Tetragonal Sc2HfGa5 from first principles

The starting structure is a calculated one from the Alexandria database (agm006012763).

How was it computed?
PBEsol: plane-wave DFT, gave the structure
PET-OMat-S: machine-learned potential, relaxed for itself

Computing times, on virtual CPUs of a shared AMD EPYC server
Method | k-points | One run
PBEsol | 7×7×7 | 39 s on 1 CPU
r2SCAN | 7×7×7 | 45 s on 1 CPU
HSE06 | 6×6×6 | 90 s on 4 CPUs
PET-OMat-S | n/a | under 1 s on 1 CPU
One run is the wall time to compute the 8-atom cell from scratch, at fixed geometry with those k-points, plus any analysis of its bands, orbitals and charges, which differs between methods.

The resistivity is only the part that phonons cause in a perfect, ordered crystal, by the Boltzmann equation with harmonic phonons and no thermal expansion. In tests, half of 74 compounds measured 1.1 to 2 times r2SCAN's value, or 1.2 to 2.1 times PBEsol's, in part from their defects. A quarter measured more, carbides often several times as much, and a few about a third less than was computed. Spin-orbit coupling is left out, and can matter with Hf: in tests with Ta, W, Re, Ir and Pt, leaving it out put the resistivity 4 to 36% low. The mean over directions is the inverse of the mean conductivity, and is near a polycrystal's value.

Where are the atoms?
The crystal is tetragonal (I4mm). Its primitive cell in extended XYZ format, in Å:
8
Lattice="-3.1371 3.1371 3.5535 3.1371 -3.1371 3.5535 3.1371 3.1371 -3.5535" pbc="T T T"
Sc 0 3.137 0.008
Sc 3.137 0 0.008
Ga 0 0 3.702
Ga -1.318 1.318 1.7
Ga 1.318 1.318 1.7
Ga 1.318 -1.318 1.7
Ga 1.819 1.819 -1.853
Hf 0 0 6.406

What does the calculation predict?
Formation energy (eV/atom): PBEsol gives −0.560, PET-OMat-S gives −0.500
Volume per atom (Å³): PBEsol gives 17.49, PET-OMat-S gives 18.30
Resistivity from phonons at 300 K (mean over directions), in μΩ cm: PBEsol gives 44.1
Bulk modulus (GPa): PBEsol gives 97, PET-OMat-S gives 85

It has no band gap in PBEsol, and the states at the Fermi level are mainly Sc d, Ga p and Hf d. It has none in HSE06 either.

What is known of its stability?
At 0 K, PBEsol finds no imaginary vibration in a supercell of 64 atoms, though PET-OMat-S finds it unstable, with imaginary vibration in a supercell of 64 atoms (down to 26i cm⁻¹).